Computed properties of Zn2SeTe (P3m1)

The starting structure is that of ZnTe (P6_3mc), with 1/2 of the Te replaced by Se in one ordered arrangement.

We optimised the atoms and lattice with plane-wave PBE in VASP, keeping the symmetry. We then ran the hybrid HSE06@PBE (GPAW) on the result. For comparison we relaxed it with the machine-learned potential PET-OMAD-S and r2SCAN (VASP).

Computing times, on virtual CPUs of a shared server
Method | k-points | One run
PBE (VASP) | 8×8×4 | not given
r2SCAN (VASP) | 8×8×4 | not given
HSE06@PBE (GPAW) | 5×5×2 | 38 s on 2 CPUs
PET-OMAD-S | n/a | under 1 s on 1 CPU
One run is the wall time to compute the 4-atom cell from scratch, at fixed geometry with those k-points, plus any analysis of its bands, orbitals and charges, which differs between methods.

Spin-orbit coupling is left out of the properties listed below, though the crystal holds Te.

The crystal is trigonal (P3m1). Its primitive cell in extended XYZ format, in Å:
4
Lattice="2.1059 3.6476 0 2.1059 -3.6476 0 0 0 -6.9148" pbc="T T T"
Zn 2.106 -1.216 -0.112
Zn 2.106 1.216 -3.357
Se 2.106 -1.216 -2.598
Te 2.106 1.216 -6.034

Band gap (eV): PBE gives 0.44, HSE06@PBE gives 1.22, r2SCAN gives 1.00
Formation energy (eV/atom): PBE gives −0.554, PET-OMAD-S gives −0.508, r2SCAN gives −0.671
Volume per atom (Å³): PBE gives 26.56, PET-OMAD-S gives 25.18, r2SCAN gives 25.62
Bulk modulus (GPa): PBE gives 48, PET-OMAD-S gives 55
Harmonic-mean electron mass (m_e): PBE gives 0.080, r2SCAN gives 0.132
Harmonic-mean hole mass (m_e): PBE gives 0.20, r2SCAN gives 0.28
Shear modulus (GPa): PBE gives 23, PET-OMAD-S gives 25
Highest TO phonon at Γ (cm⁻¹): PBE gives 197, PET-OMAD-S gives 210

In PBE the gap is direct; the valence edge is mainly Te p; the conduction edge is mainly Zn s and Se s. The force field Stillinger-Weber disagrees on the highest TO phonon at Γ, giving 314 cm⁻¹.

At 0 K, PBE finds no imaginary vibration at the zone centre.